Relaxed structures: C22H19NOSe

Hydrostatic pressure was applied to C22H19NOSe. The atoms and the lattice relaxed at each pressure.

C22H19NOSe (P1), relaxed in r2SCAN+D3(BJ):
44
Lattice="6.8685 0.0175 -0.0361 -1.2834 7.6618 -0.022 -2.5856 -2.5816 8.3658" pbc="T T T"
H 1.89 4.384 0.334
H 5.964 1.203 0.651
H 4.886 6.402 0.973
H 2.248 2.143 1.297
C 1.466 4.143 1.3
C 5.537 0.729 1.525
H 0.579 6.076 1.575
C 4.373 7.021 1.7
C 1.672 2.88 1.845
C 0.731 5.091 2
H 4.766 2.579 2.285
C 4.861 1.512 2.453
C 3.807 6.434 2.829
H 1.86 0.541 2.977
H 3.878 5.363 2.975
C 1.143 2.56 3.092
C 0.204 4.777 3.249
C 4.307 0.935 3.592
C 1.37 1.197 3.696
C 4.422 -0.444 3.779
C 0.411 3.518 3.794
H -0.374 5.511 3.798
H 0.428 0.738 3.993
H 3.54 2.82 4.276
H 3.971 -0.909 4.648
C 3.605 1.784 4.617
H -0.008 3.262 4.759
N 2.244 1.298 4.883
H 4.142 1.769 5.564
C 1.805 1.096 6.112
C 0.387 0.651 6.343
O -0.507 1.485 6.263
H 2.186 -1.405 6.575
C 1.16 -1.711 6.741
C 0.136 -0.759 6.692
C -1.187 -1.151 6.925
H -1.963 -0.394 6.911
H 0.371 3.887 7.047
C -0.418 4.626 6.996
C -1.739 4.237 7.196
C -2.762 5.18 7.152
H 3.083 4.878 7.275
H -1.977 3.197 7.377
Se 2.667 1.383 7.689

C22H19NOSe (P1), relaxed in rVV10:
44
Lattice="6.8923 0.009 -0.0673 -1.2974 7.6799 -0.0427 -2.6293 -2.613 8.3608" pbc="T T T"
H 1.89 4.43 0.311
H 5.945 1.18 0.572
H 4.885 6.383 0.882
H 2.252 2.17 1.265
C 1.457 4.179 1.278
C 5.532 0.7 1.459
H 0.549 6.117 1.562
C 4.372 7.003 1.617
C 1.664 2.904 1.818
C 0.706 5.123 1.984
H 4.746 2.556 2.223
C 4.854 1.484 2.397
C 3.823 6.411 2.762
H 1.845 0.536 2.929
H 3.908 5.335 2.913
C 1.123 2.567 3.066
C 0.167 4.794 3.234
C 4.317 0.903 3.553
C 4.45 -0.483 3.745
C 1.353 1.191 3.66
C 0.377 3.523 3.774
H -0.422 5.525 3.789
H 0.408 0.724 3.957
H 3.561 2.802 4.253
H 4.015 -0.953 4.627
C 3.618 1.756 4.589
H -0.05 3.258 4.741
N 2.24 1.277 4.857
H 4.161 1.732 5.542
C 1.798 1.07 6.096
C 0.373 0.633 6.334
O -0.525 1.485 6.255
H 2.163 -1.452 6.55
C 1.129 -1.75 6.725
C 0.107 -0.782 6.683
C -1.226 -1.168 6.927
H -2.003 -0.402 6.921
H 0.316 3.851 7.012
C -0.472 4.601 6.965
C -2.825 5.175 7.136
C -1.803 4.219 7.176
H 3.035 4.872 7.235
H -2.05 3.175 7.361
Se 2.681 1.347 7.695

C22H19NOSe (P1), relaxed in HSE06+D3(BJ):
44
Lattice="6.9005 0.0109 -0.0168 -1.2968 7.6684 -0.0188 -2.5715 -2.5734 8.3926" pbc="T T T"
H 1.896 4.381 0.366
H 5.964 1.195 0.675
H 4.885 6.405 1.002
H 2.268 2.152 1.334
C 1.473 4.141 1.332
C 5.546 0.72 1.552
H 0.571 6.064 1.597
C 4.375 7.023 1.73
C 1.686 2.885 1.88
C 0.731 5.083 2.025
H 4.773 2.563 2.31
C 4.872 1.499 2.48
C 3.822 6.438 2.861
H 1.889 0.555 3.007
H 3.901 5.37 3.011
C 1.163 2.565 3.125
C 0.206 4.769 3.27
C 4.327 0.924 3.62
C 1.4 1.207 3.729
C 4.453 -0.45 3.808
C 0.423 3.517 3.819
H -0.38 5.498 3.816
H 0.46 0.743 4.019
H 3.57 2.808 4.298
C 3.627 1.773 4.641
H 4.015 -0.917 4.681
H 0.006 3.265 4.785
N 2.27 1.302 4.907
H 4.165 1.761 5.588
C 1.839 1.1 6.132
O -0.465 1.494 6.295
C 0.42 0.663 6.365
H 2.207 -1.396 6.598
C 0.163 -0.747 6.708
C 1.181 -1.698 6.76
C -1.157 -1.133 6.94
H -1.931 -0.375 6.924
C -0.414 4.65 7.021
H 0.373 3.91 7.075
C -1.732 4.267 7.22
C -2.749 5.21 7.173
H 3.127 4.907 7.316
H -1.974 3.229 7.403
Se 2.715 1.37 7.7

C22H19NOSe (P1), at 1 GPa, relaxed in r2SCAN+D3(BJ) (doubtful: two programs disagree under rVV10):
44
Lattice="6.7518 0.0246 -0.0555 -1.2545 7.5114 -0.108 -2.5701 -2.6327 8.1306" pbc="T T T"
H 1.981 4.406 0.28
H 5.957 1.221 0.539
H 4.947 6.275 0.76
H 2.279 2.132 1.181
C 1.509 4.135 1.213
C 5.511 0.73 1.394
H 0.622 6.061 1.507
C 4.398 6.874 1.474
C 1.684 2.855 1.725
C 0.752 5.066 1.911
H 4.695 2.557 2.156
C 4.802 1.491 2.312
C 3.809 6.263 2.576
H 3.891 5.192 2.709
H 1.804 0.484 2.793
C 1.104 2.504 2.939
C 0.177 4.721 3.129
C 4.236 0.894 3.432
C 1.308 1.13 3.517
C 4.358 -0.486 3.603
C 0.356 3.445 3.644
H -0.415 5.443 3.678
H 0.363 0.673 3.797
H 3.449 2.761 4.135
H 3.884 -0.97 4.448
C 3.522 1.721 4.459
H -0.097 3.162 4.585
N 2.172 1.214 4.709
H 4.054 1.694 5.408
C 1.733 0.975 5.928
O -0.575 1.351 6.03
C 0.321 0.523 6.138
H 2.124 -1.51 6.479
C 0.068 -0.878 6.502
C 1.095 -1.819 6.615
H -2.035 -0.516 6.629
C -1.262 -1.272 6.684
C -0.457 4.376 6.809
C -2.811 4.913 6.832
H 0.334 3.645 6.914
H 2.914 4.611 6.887
C -1.783 3.984 6.954
H -2.025 2.95 7.154
Se 2.584 1.241 7.511

C22H19NOSe (P1), at 1 GPa, relaxed in rVV10 (doubtful: two programs disagree under rVV10):
44
Lattice="6.7899 0.0211 -0.087 -1.2652 7.5538 -0.1196 -2.621 -2.6649 8.1368" pbc="T T T"
H 1.986 4.455 0.267
H 5.967 1.208 0.483
H 4.955 6.287 0.689
H 2.288 2.164 1.161
C 1.506 4.176 1.202
C 5.523 0.71 1.344
C 4.405 6.888 1.413
H 0.6 6.11 1.502
C 1.682 2.886 1.71
C 0.734 5.105 1.904
H 4.699 2.546 2.114
C 4.81 1.473 2.272
C 3.82 6.271 2.524
H 3.906 5.192 2.656
H 1.791 0.486 2.757
C 1.09 2.52 2.924
C 0.146 4.747 3.123
C 4.25 0.869 3.403
C 1.295 1.132 3.493
C 4.377 -0.52 3.572
C 0.327 3.46 3.633
H -0.458 5.467 3.675
H 0.346 0.667 3.778
H 3.472 2.755 4.118
H 3.907 -1.009 4.425
C 3.538 1.704 4.438
H -0.133 3.17 4.577
N 2.172 1.202 4.693
H 4.078 1.669 5.39
C 1.73 0.962 5.923
O -0.588 1.363 6.034
C 0.311 0.516 6.139
H 2.107 -1.543 6.471
C 0.044 -0.889 6.5
C 1.07 -1.846 6.609
H -2.073 -0.516 6.639
C -1.296 -1.279 6.687
C -0.503 4.385 6.79
H 2.888 4.64 6.847
C -2.866 4.941 6.822
H 0.289 3.644 6.892
C -1.839 3.999 6.94
H -2.088 2.959 7.141
Se 2.604 1.219 7.528

C22H19NOSe (P1), at 1 GPa, relaxed in HSE06+D3(BJ):
44
Lattice="6.7643 0.0228 -0.0417 -1.259 7.509 -0.1051 -2.5573 -2.6248 8.1519" pbc="T T T"
H 1.975 4.39 0.297
H 5.952 1.21 0.56
H 4.938 6.265 0.784
H 2.28 2.127 1.205
C 1.508 4.124 1.233
C 5.51 0.719 1.415
H 0.623 6.048 1.521
C 4.393 6.866 1.499
C 1.686 2.851 1.748
C 0.754 5.055 1.928
H 4.698 2.544 2.174
C 4.805 1.48 2.333
C 3.812 6.258 2.602
H 3.897 5.188 2.738
H 1.822 0.491 2.819
C 1.115 2.503 2.963
C 0.182 4.713 3.144
C 4.244 0.885 3.453
C 1.328 1.135 3.544
C 4.37 -0.491 3.625
C 0.367 3.444 3.662
H -0.411 5.434 3.69
H 0.382 0.675 3.817
H 3.463 2.753 4.147
H 3.904 -0.974 4.473
C 3.531 1.715 4.476
H -0.082 3.169 4.607
N 2.186 1.219 4.728
H 4.066 1.694 5.424
C 1.754 0.986 5.943
O -0.549 1.361 6.053
C 0.34 0.538 6.156
H 2.139 -1.489 6.503
C 0.086 -0.864 6.516
C 1.111 -1.799 6.633
H -2.014 -0.502 6.638
C -1.239 -1.255 6.695
C -0.445 4.397 6.83
H 0.346 3.667 6.941
H 2.946 4.628 6.919
C -2.792 4.931 6.851
C -1.767 4.005 6.974
H -2.01 2.972 7.175
Se 2.617 1.241 7.518

C22H19NOSe (P1), at 2 GPa, relaxed in r2SCAN+D3(BJ) (doubtful: two programs disagree under rVV10):
44
Lattice="6.6697 0.0312 -0.074 -1.2326 7.4172 -0.166 -2.5657 -2.6715 7.9811" pbc="T T T"
H 2.03 4.403 0.241
H 5.938 1.225 0.463
H 4.976 6.192 0.626
H 2.288 2.112 1.107
C 1.528 4.118 1.153
C 5.48 0.728 1.306
C 4.404 6.781 1.328
H 0.643 6.039 1.453
C 1.682 2.829 1.645
C 0.757 5.039 1.847
H 4.636 2.542 2.064
C 4.751 1.477 2.216
C 3.8 6.156 2.413
H 3.889 5.085 2.542
H 1.759 0.446 2.674
C 1.068 2.461 2.836
C 0.151 4.679 3.045
C 4.18 0.868 3.326
C 1.263 1.085 3.402
C 4.305 -0.511 3.488
C 0.312 3.394 3.541
H -0.45 5.395 3.589
H 0.316 0.63 3.676
H 3.379 2.726 4.033
H 3.816 -1.001 4.32
C 3.46 1.685 4.352
H -0.164 3.098 4.466
N 2.119 1.165 4.593
H 3.993 1.655 5.298
C 1.687 0.897 5.805
O -0.617 1.268 5.884
C 0.278 0.441 6.006
H 2.084 -1.574 6.402
C 0.026 -0.954 6.377
H -2.076 -0.593 6.45
C 1.055 -1.885 6.524
C -1.305 -1.348 6.528
H 2.808 4.446 6.633
C -2.834 4.747 6.625
C -0.479 4.223 6.681
H 0.312 3.497 6.818
C -1.805 3.828 6.797
H -2.048 2.8 7.016
Se 2.54 1.139 7.388

C22H19NOSe (P1), at 3 GPa, relaxed in r2SCAN+D3(BJ):
44
Lattice="6.6006 0.0444 -0.077 -1.2054 7.3437 -0.2265 -2.5483 -2.7174 7.9086" pbc="T T T"
H 2.069 4.368 0.206
H 5.918 1.231 0.425
H 5.006 6.132 0.537
H 2.281 2.066 1.059
C 1.549 4.081 1.105
C 4.414 6.712 1.228
C 5.452 0.729 1.26
H 0.69 6.011 1.404
C 1.677 2.789 1.59
C 0.783 5.009 1.795
H 4.585 2.538 2.008
C 4.707 1.474 2.16
C 3.801 6.083 2.303
H 3.898 5.013 2.431
H 1.725 0.409 2.614
C 1.045 2.427 2.771
C 0.162 4.655 2.984
C 4.136 0.863 3.265
C 1.225 1.05 3.337
C 4.262 -0.517 3.427
C 0.298 3.367 3.475
H -0.434 5.377 3.525
H 0.277 0.599 3.61
H 3.313 2.715 3.968
H 3.76 -1.012 4.247
C 3.41 1.676 4.29
H -0.19 3.069 4.393
N 2.079 1.132 4.53
H 3.942 1.651 5.235
C 1.658 0.828 5.739
O -0.643 1.177 5.787
C 0.257 0.358 5.93
C 0.005 -1.03 6.309
H -2.1 -0.68 6.332
H 2.063 -1.635 6.383
C -1.327 -1.43 6.437
C 1.036 -1.952 6.496
H 2.748 4.297 6.468
C -2.826 4.594 6.488
C -0.468 4.09 6.614
C -1.795 3.692 6.711
H 0.325 3.373 6.784
H -2.035 2.669 6.952
Se 2.516 1.053 7.321

C22H19NOSe (P1), at 3 GPa, relaxed in rVV10:
44
Lattice="6.6504 0.037 -0.1025 -1.2223 7.3919 -0.2355 -2.5948 -2.7467 7.9105" pbc="T T T"
H 2.09 4.422 0.204
H 5.94 1.213 0.379
H 5.018 6.146 0.485
H 2.303 2.101 1.045
C 1.556 4.125 1.101
C 5.473 0.708 1.221
C 4.424 6.731 1.182
H 0.672 6.06 1.403
C 1.684 2.821 1.579
C 0.77 5.048 1.79
H 4.597 2.527 1.97
C 4.723 1.457 2.126
C 3.814 6.098 2.269
H 3.914 5.021 2.4
H 1.718 0.412 2.579
C 1.035 2.442 2.757
C 0.128 4.678 2.975
C 4.155 0.843 3.242
C 1.219 1.053 3.315
C 4.287 -0.545 3.408
C 0.265 3.377 3.46
H -0.484 5.396 3.517
H 0.268 0.594 3.591
H 3.341 2.711 3.952
H 3.787 -1.043 4.237
C 3.429 1.662 4.272
H -0.234 3.07 4.377
N 2.084 1.124 4.515
H 3.968 1.632 5.222
C 1.66 0.817 5.733
O -0.654 1.19 5.79
C 0.251 0.355 5.927
C -0.012 -1.039 6.303
H -2.131 -0.681 6.344
H 2.056 -1.664 6.36
C -1.353 -1.436 6.438
H 2.74 4.326 6.436
C 1.021 -1.976 6.48
C -2.876 4.628 6.477
C -0.507 4.107 6.589
C -1.843 3.712 6.693
H 0.289 3.382 6.752
H -2.088 2.683 6.934
Se 2.539 1.034 7.334

C22H19NOSe (P1), at 3 GPa, relaxed in HSE06+D3(BJ):
44
Lattice="6.598 0.0403 -0.0681 -1.2097 7.3288 -0.225 -2.5349 -2.7064 7.9152" pbc="T T T"
H 2.055 4.345 0.21
H 5.904 1.223 0.436
H 4.985 6.111 0.542
H 2.274 2.053 1.069
C 1.541 4.063 1.114
C 4.4 6.692 1.237
C 5.443 0.72 1.272
H 0.683 5.99 1.406
C 1.674 2.777 1.603
C 0.78 4.99 1.8
H 4.578 2.525 2.018
C 4.702 1.462 2.172
C 3.797 6.065 2.315
H 3.895 4.996 2.443
H 1.738 0.41 2.631
C 1.054 2.421 2.787
C 0.165 4.64 2.989
C 4.137 0.852 3.276
C 4.267 -0.523 3.438
C 1.239 1.049 3.355
C 0.307 3.359 3.485
H -0.43 5.361 3.53
H 0.29 0.595 3.617
H 3.317 2.701 3.974
H 3.775 -1.02 4.261
C 3.411 1.664 4.297
H -0.173 3.07 4.408
N 2.087 1.129 4.539
H 3.945 1.645 5.241
C 1.67 0.836 5.743
O -0.626 1.186 5.794
C 0.266 0.373 5.932
C 0.014 -1.017 6.313
H -2.086 -0.668 6.329
H 2.07 -1.614 6.403
C -1.313 -1.415 6.437
C 1.043 -1.932 6.507
H 2.758 4.299 6.483
C -2.815 4.598 6.493
C -0.465 4.098 6.628
C -1.787 3.7 6.719
H 0.328 3.384 6.805
H -2.031 2.677 6.96
Se 2.535 1.05 7.317
